Computed properties of BaCa3CdTe5 (Cm)

BaCa3CdTe5 was built from BaCa4Te5 (C2/m) by replacing 25% of the Ca by Sr in an ordered pattern, then replacing Sr by Cd.

PBEsol: plane-wave DFT (our DFT code), gave the structure
HSE06: hybrid DFT (our DFT code), at the PBEsol geometry
PET-OMAD-S+D3(BJ): machine-learned potential, relaxed for itself

Computing times, on virtual CPUs of a shared AMD EPYC server
Method | k-points | One run
PBEsol (our DFT code) | 6×6×6 | 4.1 min on 1 CPU
r2SCAN (our DFT code) | 6×6×6 | 92 s on 2 CPUs
HSE06 (our DFT code) | 4×4×4 | 86 s on 4 CPUs
PET-OMAD-S+D3(BJ) | n/a | under 1 s on 1 CPU
One run is the wall time to compute the 10-atom cell from scratch, at fixed geometry with those k-points, plus any analysis of its bands, orbitals and charges, which differs between methods. Semilocal runs correct the energies, forces and stresses of HSE06 (our DFT code) for a coarse k-mesh, and a single run's time leaves them out.

Spin-orbit coupling is left out of the properties listed below, though the crystal holds Te. The HSE06 k-mesh is coarse, which can put its gap about 0.05 eV off.

Property | PBEsol | HSE06 | PET-OMAD-S+D3(BJ)
Band gap (eV) | 1.34 | 2.16 | n/a
Formation energy (eV/atom) | −1.358 | n/a | −1.371
Volume per atom (Å³) | 32.44 | n/a | 30.79
Bulk modulus (GPa) | n/a | n/a | 43

In PBEsol the gap is indirect; the valence edge is mainly Te p. BEEF-vdW in the program VASP disagrees on the volume per atom, giving 35.37 Å³. The hybrid DD-r2SCANH in the program VASP has no result, as it needs a permittivity, and no sound one was reached.

At 0 K, PBEsol finds no imaginary vibration at the zone centre.

The crystal is monoclinic (Cm). Its primitive cell in JSON:
{"lattice_angstrom": [[-4.4865, 0.0, 0.0], [2.2432, 7.4318, -0.0202], [2.2432, 2.0417, -9.736]], "species": ["Cd", "Ca", "Ca", "Ca", "Te", "Te", "Te", "Te", "Te", "Ba"], "fractional": [[0.8009, 0.3916, 0.2103], [0.1989, 0.6087, 0.7891], [0.5977, 0.7969, 0.3986], [0.4059, 0.2099, 0.6018], [0.9986, 0.5026, 0.4947], [0.7951, 0.9045, 0.6856], [0.212, 0.1135, 0.3106], [0.6085, 0.3256, 0.8915], [0.3825, 0.6511, 0.1138], [0.9999, 0.9957, 0.0041]]}